Relaxed structures: Ru4GeSi3

Biaxial strain was applied to Ru4GeSi3 in the (0001) plane. Positive strain is tensile. Indices refer to the conventional cell of the ordered crystal (R3). On the cubic axes of the simpler crystal in which Si and Ge aren't told apart, (0001) is of the type {111}. The atoms and the rest of the lattice relaxed, so that the only stress is the imposed one.

Ru4GeSi3 (R3), -2% biaxial strain in the (0001) plane, relaxed in PBEsol:
{"group": "R3", "cell": {"a": 6.524, "c": 8.369}, "sites": [["Ge", "3a", 0, 0, 0.8405], ["Ru", "3a", 0, 0, 0.133], ["Ru", "9b", 0.0085, 0.7533, 0.6205], ["Si", "9b", 0.1117, 0.3963, 0.055]]}

Ru4GeSi3 (R3), -1% biaxial strain in the (0001) plane, relaxed in PBEsol:
{"group": "R3", "cell": {"a": 6.59, "c": 8.308}, "sites": [["Ge", "3a", 0, 0, 0.8401], ["Ru", "3a", 0, 0, 0.133], ["Ru", "9b", 0.0068, 0.7525, 0.6211], ["Si", "9b", 0.1114, 0.3952, 0.0546]]}

Ru4GeSi3 (R3), +1% biaxial strain in the (0001) plane, relaxed in PBEsol:
{"group": "R3", "cell": {"a": 6.723, "c": 8.198}, "sites": [["Ge", "3a", 0, 0, 0.161], ["Ru", "3a", 0, 0, 0.8667], ["Ru", "9b", 0.0844, 0.6702, 0.0446], ["Si", "9b", 0.0512, 0.2734, 0.6129]]}

Ru4GeSi3 (R3), +2% biaxial strain in the (0001) plane, relaxed in PBEsol:
{"group": "R3", "cell": {"a": 6.79, "c": 8.152}, "sites": [["Ge", "3a", 0, 0, 0.1615], ["Ru", "3a", 0, 0, 0.8667], ["Ru", "9b", 0.0836, 0.6683, 0.044], ["Si", "9b", 0.052, 0.2742, 0.6132]]}

Ru4GeSi3 (R3), +2% biaxial strain in the (0001) plane, relaxed in r2SCAN:
{"group": "R3", "cell": {"a": 6.813, "c": 8.193}, "sites": [["Ge", "3a", 0, 0, 0.1623], ["Ru", "3a", 0, 0, 0.8689], ["Ru", "9b", 0.0013, 0.75, 0.3767], ["Si", "9b", 0.0533, 0.2746, 0.6129]]}

Ru4GeSi3 (R3), +2% biaxial strain in the (0001) plane, other dimensions held, relaxed in PBEsol:
{"group": "R3", "cell": {"a": 6.79, "c": 8.254}, "sites": [["Ge", "3a", 0, 0, 0.162], ["Ru", "3a", 0, 0, 0.8689], ["Ru", "9b", 0.0826, 0.6667, 0.0437], ["Si", "9b", 0.0526, 0.2742, 0.6126]]}
